Relaxed structures: Sn4Ge3Si3

In Sn4Ge3Si3, every Sn atom was replaced by C or Pb. Each began in the structure of Sn4Ge3Si3, and the atoms and the lattice relaxed within its symmetry.

Sn4Ge3Si3 (Imm2), relaxed in r2SCAN:
{"group": "Imm2", "cell": {"a": 4.198, "b": 4.218, "c": 29.937}, "sites": [["Ge", "2a", 0, 0, 0.254], ["Ge", "2b", 0, 0.5, 0.1034], ["Ge", "2b", 0, 0.5, 0.7081], ["Si", "2a", 0, 0, 0.8395], ["Si", "2b", 0, 0.5, 0.2977], ["Si", "2b", 0, 0.5, 0.5002], ["Sn", "2a", 0, 0, 0.0511], ["Sn", "2a", 0, 0, 0.4502], ["Sn", "2a", 0, 0, 0.6557], ["Sn", "2b", 0, 0.5, 0.89]]}

Sn4Ge3Si3 (Imm2), relaxed in PBEsol:
{"group": "Imm2", "cell": {"a": 4.184, "b": 4.215, "c": 29.828}, "sites": [["Ge", "2a", 0, 0, 0.1034], ["Ge", "2a", 0, 0, 0.7085], ["Ge", "2b", 0, 0.5, 0.2544], ["Si", "2a", 0, 0, 0.2977], ["Si", "2a", 0, 0, 0.5], ["Si", "2b", 0, 0.5, 0.8392], ["Sn", "2a", 0, 0, 0.8895], ["Sn", "2b", 0, 0.5, 0.0512], ["Sn", "2b", 0, 0.5, 0.4501], ["Sn", "2b", 0, 0.5, 0.6561]]}

C4Ge3Si3 (Imm2), unstable to distortion according to a learned potential, relaxed in PBEsol:
{"group": "Imm2", "cell": {"a": 2.93, "b": 3.086, "c": 30.165}, "sites": [["C", "2a", 0, 0, 0.0377], ["C", "2a", 0, 0, 0.4645], ["C", "2a", 0, 0, 0.6175], ["C", "2b", 0, 0.5, 0.9354], ["Ge", "2a", 0, 0, 0.2291], ["Ge", "2b", 0, 0.5, 0.0768], ["Ge", "2b", 0, 0.5, 0.6564], ["Si", "2a", 0, 0, 0.898], ["Si", "2b", 0, 0.5, 0.3338], ["Si", "2b", 0, 0.5, 0.5009]]}

Pb4Ge3Si3 (Imm2), relaxed in PBEsol:
{"group": "Imm2", "cell": {"a": 4.196, "b": 4.329, "c": 31.288}, "sites": [["Ge", "2a", 0, 0, 0.2549], ["Ge", "2b", 0, 0.5, 0.1053], ["Ge", "2b", 0, 0.5, 0.7112], ["Pb", "2a", 0, 0, 0.0534], ["Pb", "2a", 0, 0, 0.4515], ["Pb", "2a", 0, 0, 0.659], ["Pb", "2b", 0, 0.5, 0.8845], ["Si", "2a", 0, 0, 0.8343], ["Si", "2b", 0, 0.5, 0.2951], ["Si", "2b", 0, 0.5, 0.5008]]}

Pb4Ge3Si3 (Imm2), held on the lattice of Sn4Ge3Si3, relaxed in r2SCAN:
{"group": "Imm2", "cell": {"a": 4.199, "b": 4.218, "c": 29.932}, "sites": [["Ge", "2a", 0, 0, 0.2549], ["Ge", "2b", 0, 0.5, 0.1057], ["Ge", "2b", 0, 0.5, 0.7119], ["Pb", "2a", 0, 0, 0.0529], ["Pb", "2a", 0, 0, 0.4506], ["Pb", "2a", 0, 0, 0.6588], ["Pb", "2b", 0, 0.5, 0.8849], ["Si", "2a", 0, 0, 0.8339], ["Si", "2b", 0, 0.5, 0.2956], ["Si", "2b", 0, 0.5, 0.5008]]}

Pb4Ge3Si3 (Imm2), held on the lattice of Sn4Ge3Si3, relaxed in PBEsol:
{"group": "Imm2", "cell": {"a": 4.184, "b": 4.215, "c": 29.828}, "sites": [["Ge", "2a", 0, 0, 0.2554], ["Ge", "2b", 0, 0.5, 0.1059], ["Ge", "2b", 0, 0.5, 0.7126], ["Pb", "2a", 0, 0, 0.0529], ["Pb", "2a", 0, 0, 0.4504], ["Pb", "2a", 0, 0, 0.6593], ["Pb", "2b", 0, 0.5, 0.8841], ["Si", "2a", 0, 0, 0.8331], ["Si", "2b", 0, 0.5, 0.2955], ["Si", "2b", 0, 0.5, 0.5007]]}
